Relaxed structures: InAl5P3Sb3

In InAl5P3Sb3, every Al atom was replaced by B or Ga. Each began in the structure of InAl5P3Sb3, and the atoms and the lattice relaxed within its symmetry.

InAl5P3Sb3 (P3m1), relaxed in MS1 (VASP):
{"group": "P3m1", "cell": {"a": 4.156, "c": 20.654}, "sites": [["Al", "1a", 0, 0, 0.5071], ["Al", "1b", "1/3", "2/3", 0.1801], ["Al", "1b", "1/3", "2/3", 0.6553], ["Al", "1c", "2/3", "1/3", 0.3281], ["Al", "1c", "2/3", "1/3", 0.8346], ["In", "1a", 0, 0, 0.991], ["P", "1a", 0, 0, 0.867], ["P", "1b", "1/3", "2/3", 0.5401], ["P", "1c", "2/3", "1/3", 0.2129], ["Sb", "1a", 0, 0, 0.3776], ["Sb", "1b", "1/3", "2/3", 0.0512], ["Sb", "1c", "2/3", "1/3", 0.705]]}

InAl5P3Sb3 (P3m1), relaxed in HSE06 (our DFT code):
{"group": "P3m1", "cell": {"a": 4.146, "c": 20.54}, "sites": [["Al", "1a", 0, 0, 0.5072], ["Al", "1b", "1/3", "2/3", 0.1803], ["Al", "1b", "1/3", "2/3", 0.6555], ["Al", "1c", "2/3", "1/3", 0.3285], ["Al", "1c", "2/3", "1/3", 0.8343], ["In", "1a", 0, 0, 0.9906], ["P", "1a", 0, 0, 0.8666], ["P", "1b", "1/3", "2/3", 0.54], ["P", "1c", "2/3", "1/3", 0.2129], ["Sb", "1a", 0, 0, 0.3778], ["Sb", "1b", "1/3", "2/3", 0.0516], ["Sb", "1c", "2/3", "1/3", 0.7048]]}

InAl5P3Sb3 (P3m1), relaxed in LDA (CP2K):
{"group": "P3m1", "cell": {"a": 4.106, "c": 20.335}, "sites": [["Al", "1a", 0, 0, 0.5074], ["Al", "1b", "1/3", "2/3", 0.1811], ["Al", "1b", "1/3", "2/3", 0.6555], ["Al", "1c", "2/3", "1/3", 0.3291], ["Al", "1c", "2/3", "1/3", 0.8339], ["In", "1a", 0, 0, 0.9898], ["P", "1a", 0, 0, 0.8659], ["P", "1b", "1/3", "2/3", 0.5398], ["P", "1c", "2/3", "1/3", 0.2131], ["Sb", "1a", 0, 0, 0.3779], ["Sb", "1b", "1/3", "2/3", 0.0519], ["Sb", "1c", "2/3", "1/3", 0.7046]]}

InB5P3Sb3 (P3m1), relaxed in MS1 (VASP):
{"group": "P3m1", "cell": {"a": 3.366, "c": 20.923}, "sites": [["B", "1a", 0, 0, 0.5074], ["B", "1b", "1/3", "2/3", 0.2312], ["B", "1b", "1/3", "2/3", 0.628], ["B", "1c", "2/3", "1/3", 0.3519], ["B", "1c", "2/3", "1/3", 0.7853], ["In", "1a", 0, 0, 0.9447], ["P", "1a", 0, 0, 0.8134], ["P", "1b", "1/3", "2/3", 0.5366], ["P", "1c", "2/3", "1/3", 0.2599], ["Sb", "1a", 0, 0, 0.3975], ["Sb", "1b", "1/3", "2/3", 0.1194], ["Sb", "1c", "2/3", "1/3", 0.6746]]}

InB5P3Sb3 (P3m1), relaxed in HSE06 (our DFT code):
{"group": "P3m1", "cell": {"a": 3.365, "c": 20.744}, "sites": [["B", "1a", 0, 0, 0.5071], ["B", "1b", "1/3", "2/3", 0.2308], ["B", "1b", "1/3", "2/3", 0.6292], ["B", "1c", "2/3", "1/3", 0.3529], ["B", "1c", "2/3", "1/3", 0.7844], ["In", "1a", 0, 0, 0.9444], ["P", "1a", 0, 0, 0.8132], ["P", "1b", "1/3", "2/3", 0.5368], ["P", "1c", "2/3", "1/3", 0.2601], ["Sb", "1a", 0, 0, 0.3974], ["Sb", "1b", "1/3", "2/3", 0.1195], ["Sb", "1c", "2/3", "1/3", 0.6743]]}

InB5P3Sb3 (P3m1), relaxed in LDA (CP2K):
{"group": "P3m1", "cell": {"a": 3.337, "c": 20.333}, "sites": [["B", "1a", 0, 0, 0.5069], ["B", "1b", "1/3", "2/3", 0.2269], ["B", "1b", "1/3", "2/3", 0.6306], ["B", "1c", "2/3", "1/3", 0.3505], ["B", "1c", "2/3", "1/3", 0.7883], ["In", "1a", 0, 0, 0.95], ["P", "1a", 0, 0, 0.8173], ["P", "1b", "1/3", "2/3", 0.537], ["P", "1c", "2/3", "1/3", 0.2563], ["Sb", "1a", 0, 0, 0.3958], ["Sb", "1b", "1/3", "2/3", 0.1137], ["Sb", "1c", "2/3", "1/3", 0.6767]]}

InGa5P3Sb3 (P3m1), relaxed in MS1 (VASP):
{"group": "P3m1", "cell": {"a": 4.153, "c": 20.561}, "sites": [["Ga", "1a", 0, 0, 0.5059], ["Ga", "1b", "1/3", "2/3", 0.1809], ["Ga", "1b", "1/3", "2/3", 0.6552], ["Ga", "1c", "2/3", "1/3", 0.3298], ["Ga", "1c", "2/3", "1/3", 0.8337], ["In", "1a", 0, 0, 0.9905], ["P", "1a", 0, 0, 0.8669], ["P", "1b", "1/3", "2/3", 0.54], ["P", "1c", "2/3", "1/3", 0.2143], ["Sb", "1a", 0, 0, 0.3769], ["Sb", "1b", "1/3", "2/3", 0.0522], ["Sb", "1c", "2/3", "1/3", 0.7037]]}

InGa5P3Sb3 (P3m1), relaxed in HSE06 (our DFT code):
{"group": "P3m1", "cell": {"a": 4.146, "c": 20.525}, "sites": [["Ga", "1a", 0, 0, 0.5067], ["Ga", "1b", "1/3", "2/3", 0.1813], ["Ga", "1b", "1/3", "2/3", 0.6557], ["Ga", "1c", "2/3", "1/3", 0.3296], ["Ga", "1c", "2/3", "1/3", 0.8327], ["In", "1a", 0, 0, 0.9899], ["P", "1a", 0, 0, 0.8663], ["P", "1b", "1/3", "2/3", 0.5405], ["P", "1c", "2/3", "1/3", 0.2143], ["Sb", "1a", 0, 0, 0.3774], ["Sb", "1b", "1/3", "2/3", 0.0521], ["Sb", "1c", "2/3", "1/3", 0.7035]]}

InGa5P3Sb3 (P3m1), relaxed in LDA (CP2K):
{"group": "P3m1", "cell": {"a": 4.095, "c": 20.274}, "sites": [["Ga", "1a", 0, 0, 0.5073], ["Ga", "1b", "1/3", "2/3", 0.1823], ["Ga", "1b", "1/3", "2/3", 0.6553], ["Ga", "1c", "2/3", "1/3", 0.3301], ["Ga", "1c", "2/3", "1/3", 0.8323], ["In", "1a", 0, 0, 0.989], ["P", "1a", 0, 0, 0.8654], ["P", "1b", "1/3", "2/3", 0.5401], ["P", "1c", "2/3", "1/3", 0.2145], ["Sb", "1a", 0, 0, 0.3778], ["Sb", "1b", "1/3", "2/3", 0.0527], ["Sb", "1c", "2/3", "1/3", 0.7031]]}

InGa5P3Sb3 (P3m1), held on the lattice of InAl5P3Sb3, relaxed in MS1 (VASP):
{"group": "P3m1", "cell": {"a": 4.156, "c": 20.655}, "sites": [["Ga", "1a", 0, 0, 0.5057], ["Ga", "1b", "1/3", "2/3", 0.1808], ["Ga", "1b", "1/3", "2/3", 0.6551], ["Ga", "1c", "2/3", "1/3", 0.3297], ["Ga", "1c", "2/3", "1/3", 0.8337], ["In", "1a", 0, 0, 0.9906], ["P", "1a", 0, 0, 0.8671], ["P", "1b", "1/3", "2/3", 0.5401], ["P", "1c", "2/3", "1/3", 0.2144], ["Sb", "1a", 0, 0, 0.3769], ["Sb", "1b", "1/3", "2/3", 0.0522], ["Sb", "1c", "2/3", "1/3", 0.7037]]}

InGa5P3Sb3 (P3m1), held on the lattice of InAl5P3Sb3, relaxed in HSE06 (our DFT code):
{"group": "P3m1", "cell": {"a": 4.146, "c": 20.54}, "sites": [["Ga", "1a", 0, 0, 0.5067], ["Ga", "1b", "1/3", "2/3", 0.1813], ["Ga", "1b", "1/3", "2/3", 0.6557], ["Ga", "1c", "2/3", "1/3", 0.3296], ["Ga", "1c", "2/3", "1/3", 0.8327], ["In", "1a", 0, 0, 0.9899], ["P", "1a", 0, 0, 0.8664], ["P", "1b", "1/3", "2/3", 0.5405], ["P", "1c", "2/3", "1/3", 0.2143], ["Sb", "1a", 0, 0, 0.3774], ["Sb", "1b", "1/3", "2/3", 0.0521], ["Sb", "1c", "2/3", "1/3", 0.7035]]}

InGa5P3Sb3 (P3m1), held on the lattice of InAl5P3Sb3, relaxed in LDA (CP2K):
{"group": "P3m1", "cell": {"a": 4.106, "c": 20.335}, "sites": [["Ga", "1a", 0, 0, 0.5073], ["Ga", "1b", "1/3", "2/3", 0.1823], ["Ga", "1b", "1/3", "2/3", 0.6554], ["Ga", "1c", "2/3", "1/3", 0.3301], ["Ga", "1c", "2/3", "1/3", 0.8323], ["In", "1a", 0, 0, 0.9891], ["P", "1a", 0, 0, 0.8655], ["P", "1b", "1/3", "2/3", 0.5401], ["P", "1c", "2/3", "1/3", 0.2146], ["Sb", "1a", 0, 0, 0.3778], ["Sb", "1b", "1/3", "2/3", 0.0526], ["Sb", "1c", "2/3", "1/3", 0.7031]]}
